Tetragonal La2Pd2PNO2 from first principles

La2Pd2PNO2 was built from La2Pd2PAsO2 (P4mm) by replacing As by N.

PBEsol: plane-wave DFT, gave the structure
HSE06: hybrid DFT, relaxed for itself
SevenNet-0: machine-learned potential, relaxed for itself
r2SCAN: meta-GGA DFT, relaxed for itself

Computing times, on virtual CPUs of a shared Intel Xeon server
Method | k-points | One run
PBEsol | 9×9×5 | 94 s on 1 CPU
r2SCAN | 9×9×5 | 2 min on 1 CPU
HSE06 | 7×7×4 | 2.5 min on 4 CPUs
SevenNet-0 | n/a | under 1 s on 1 CPU
PBEsol+DMFT (w2dynamics) | 8×8×4 | not given
One run is the wall time to compute the 8-atom cell from scratch, at fixed geometry with those k-points, plus any analysis of its bands, orbitals and charges, which differs between methods. DMFT's k-points and times are for primitive cells, which can have fewer atoms, and one run covers its bands and all the iterations of its loop.

An atom moved by 0.8 Å as the cell relaxed, so its bonds may not be those that it was built with. A machine-learned potential finds that this structure, once disturbed, distorts and gains at least 62 meV per atom. PBEsol: This metal's shear constants change too much with the k-mesh or smearing to give. The formation energy's elemental references include orthorhombic P. HSE06 tends to make a metal's bands too wide and its moments too large, so a GGA is often nearer to measurement. The density of states is a broadened average over interpolated bands, and can be 20% or more from the value at the Fermi level itself. A review of the runs doubts the density of states, formation energy and volume per atom from r2SCAN and HSE06, as this method may have relaxed the cell to another structure than the given one.

data_La2Pd2PNO2
_symmetry_space_group_name_H-M 'P4mm'
_symmetry_Int_Tables_number 99
_cell_length_a 4.145
_cell_length_b 4.145
_cell_length_c 7.689
_cell_angle_alpha 90
_cell_angle_beta 90
_cell_angle_gamma 90
loop_
_atom_site_label
_atom_site_fract_x
_atom_site_fract_y
_atom_site_fract_z
O1 0 0.5 0.1354
P1 0.5 0.5 0.7818
N1 0 0 0.5912
Pd1 0 0.5 0.6236
La1 0 0 0.9673
La2 0.5 0.5 0.2708

At 0 K, SevenNet-0 finds a vibration that is very soft or unstable.

Method | Formation energy (eV/atom) | Volume per atom (Å³) | Density of states at E_F (states/eV per atom)
PBEsol | −1.623 | 16.51 | 0.29
HSE06 | −1.672 | 17.39 | 0.20
SevenNet-0 | −1.579 | 17.05 | n/a
r2SCAN | −1.742 | 17.51 | 0.17

It has no band gap in PBEsol. It has none in HSE06 either. Dynamical mean-field theory (PBEsol+DMFT in w2dynamics; U = 5.2 eV and J = 0.7 eV on Pd d; a static U of 6 eV on N p and 8 eV on O p and 2 eV on P p; no 4f states) describes the paramagnet at 600 K. Such results depend on U and J, and some true Mott insulators stay metals. The paramagnet is a Fermi liquid. It has a mass enhancement of 1.0 and no large unscreened d moment.